Relaxed structures: BaCaPt2Ga2

One point defect at a time was put into BaCaPt2Ga2: Ca vacancy; Ca-on-Ga antisite. The perfect cell has 24 atoms. Its lattice was held, and the atoms relaxed.

BaCaPt2Ga2 (P-3m1), relaxed in r2SCAN+SOC:
{"group": "P-3m1", "cell": {"a": 4.388, "c": 8.422}, "sites": [["Ba", "1a", 0, 0, 0], ["Ca", "1b", 0, 0, 0.5], ["Ga", "2d", "1/3", "2/3", 0.7099], ["Pt", "2d", "1/3", "2/3", 0.2882]]}

A neutral Ca vacancy in BaCaPt2Ga2 (P-3m1), 24-atom cell, relaxed in r2SCAN:
{"group": "P-3m1", "cell": {"a": 8.789, "c": 8.426}, "sites": [["Ba", "1a", 0, 0, 0], ["Ba", "3e", 0, 0.5, 0], ["Ca", "3f", 0, 0.5, 0.5], ["Ga", "2d", "1/3", "2/3", 0.2901], ["Ga", "6i", 0.156, 0.312, 0.6769], ["Pt", "2d", "1/3", "2/3", 0.6982], ["Pt", "6i", 0.169, 0.338, 0.2965]]}

A neutral Ca vacancy in BaCaPt2Ga2 (P-3m1), 24-atom cell, relaxed in PBEsol:
{"group": "P-3m1", "cell": {"a": 8.809, "c": 8.077}, "sites": [["Ba", "1a", 0, 0, 0], ["Ba", "3e", 0, 0.5, 0], ["Ca", "3f", 0, 0.5, 0.5], ["Ga", "2d", "1/3", "2/3", 0.7021], ["Ga", "6i", 0.153, 0.306, 0.3396], ["Pt", "2d", "1/3", "2/3", 0.312], ["Pt", "6i", 0.1691, 0.3382, 0.6983]]}

A neutral Ca vacancy in BaCaPt2Ga2 (P-3m1), 24-atom cell, relaxed in r2SCAN+SOC:
{"group": "P-3m1", "cell": {"a": 8.776, "c": 8.422}, "sites": [["Ba", "1a", 0, 0, 0], ["Ba", "3e", 0, 0.5, 0], ["Ca", "3f", 0, 0.5, 0.5], ["Ga", "2d", "1/3", "2/3", 0.2912], ["Ga", "6i", 0.1564, 0.3128, 0.6773], ["Pt", "2d", "1/3", "2/3", 0.6985], ["Pt", "6i", 0.1688, 0.3377, 0.2961]]}

A neutral Ca-on-Ga antisite in BaCaPt2Ga2 (P-3m1), 24-atom cell, relaxed in r2SCAN:
{"group": "P3m1", "cell": {"a": 8.789, "c": 8.426}, "sites": [["Ba", "1c", "2/3", "1/3", 0.0128], ["Ba", "3d", 0.171, 0.342, 0.0035], ["Ca", "1b", "1/3", "2/3", 0.6553], ["Ca", "1c", "2/3", "1/3", 0.4996], ["Ca", "3d", 0.1485, 0.297, 0.4876], ["Ga", "1a", 0, 0, 0.2487], ["Ga", "3d", 0.0029, 0.5015, 0.3002], ["Ga", "3d", 0.3262, 0.1631, 0.7231], ["Pt", "1a", 0, 0, 0.7325], ["Pt", "1b", "1/3", "2/3", 0.3059], ["Pt", "3d", 0.3334, 0.1667, 0.2801], ["Pt", "3d", 0.5126, 0.0252, 0.7205]]}

A neutral Ca-on-Ga antisite in BaCaPt2Ga2 (P-3m1), 24-atom cell, relaxed in PBEsol:
{"group": "P3m1", "cell": {"a": 8.809, "c": 8.077}, "sites": [["Ba", "1a", 0, 0, 0.9842], ["Ba", "3d", 0.5064, 0.0128, 0.9957], ["Ca", "1a", 0, 0, 0.5001], ["Ca", "1c", "2/3", "1/3", 0.3476], ["Ca", "3d", 0.041, 0.5205, 0.5103], ["Ga", "1b", "1/3", "2/3", 0.761], ["Ga", "3d", 0.1696, 0.3391, 0.2769], ["Ga", "3d", 0.3359, 0.168, 0.6862], ["Pt", "1b", "1/3", "2/3", 0.2584], ["Pt", "1c", "2/3", "1/3", 0.6995], ["Pt", "3d", 0.1668, 0.3336, 0.7208], ["Pt", "3d", 0.31, 0.155, 0.2932]]}

A neutral Ca-on-Ga antisite in BaCaPt2Ga2 (P-3m1), 24-atom cell, relaxed in r2SCAN+SOC:
{"group": "P3m1", "cell": {"a": 8.776, "c": 8.422}, "sites": [["Ba", "1b", "1/3", "2/3", 0.0125], ["Ba", "3d", 0.3247, 0.1624, 0.0032], ["Ca", "1a", 0, 0, 0.6558], ["Ca", "1b", "1/3", "2/3", 0.4993], ["Ca", "3d", 0.3693, 0.1846, 0.4881], ["Ga", "1c", "2/3", "1/3", 0.2494], ["Ga", "3d", 0.1651, 0.3303, 0.3007], ["Ga", "3d", 0.5036, 0.0072, 0.7227], ["Pt", "1a", 0, 0, 0.3056], ["Pt", "1c", "2/3", "1/3", 0.7328], ["Pt", "3d", 0.1796, 0.3592, 0.7204], ["Pt", "3d", 0.5001, 0.0002, 0.2797]]}
